Crystal record: HgMg4Te5 (I-4)

HgMg4Te5 was built from HgZn4Te5 (I-4; itself made from ZnTe by substitution) by replacing Zn by Mg.

Structure relaxed by r2SCAN in the program VASP. Also run on that structure: the hybrid HSE06@PBE (GPAW). Relaxed separately: PBEsol (GPAW) and the machine-learned potential PET-OMat-S.

Computing times, on virtual CPUs of a shared server
Method | k-points | One run
r2SCAN (VASP) | 5×5×5 | not given
r2SCAN (GPAW) | 5×5×5 | 8.1 min on 8 CPUs
PBEsol (GPAW) | 5×5×5 | 4.5 min on 2 CPUs
LAK (VASP) | 5×5×5 | not given
HSE06@PBE (GPAW) | 3×3×3 | 3.8 min on 4 CPUs
PET-OMat-S | n/a | under 1 s on 1 CPU
One run is the wall time to compute the 10-atom cell from scratch, at fixed geometry with those k-points, plus any analysis of its bands, orbitals and charges, which differs between methods.

Spin-orbit coupling is left out of the properties listed below, though the crystal holds Hg and Te.

Tetragonal, I-4 (No. 82), with a = 10.249 Å, c = 6.484 Å
Mg 8g (0.0998, 0.6993, 0.001)
Te 2c (0, 1/2, 1/4), 8g (0.3983, 0.2964, 0.255)
Hg 2b (0, 0, 1/2)

Mg has 4 Te at 2.79 to 2.80 Å; Hg has 4 Te at 2.86 Å.

At 0 K, PET-OMat-S finds no imaginary vibration in a supercell of 80 atoms.

Band gap (eV): r2SCAN gives 2.17, HSE06@PBE gives 2.42, PBEsol gives 1.68
Formation energy (eV/atom): r2SCAN gives −0.878, PBEsol gives −0.683, PET-OMat-S gives −0.731
Volume per atom (Å³): r2SCAN gives 34.05, PBEsol gives 33.54, PET-OMat-S gives 35.01
Bulk modulus (GPa): PET-OMat-S gives 33
Harmonic-mean electron mass (m_e): r2SCAN gives 0.216, PBEsol gives 0.155
Harmonic-mean hole mass (m_e): r2SCAN gives 0.40, PBEsol gives 0.34

In r2SCAN the gap is direct; the valence edge is mainly Te p; the conduction edge is mainly Te s and Hg s.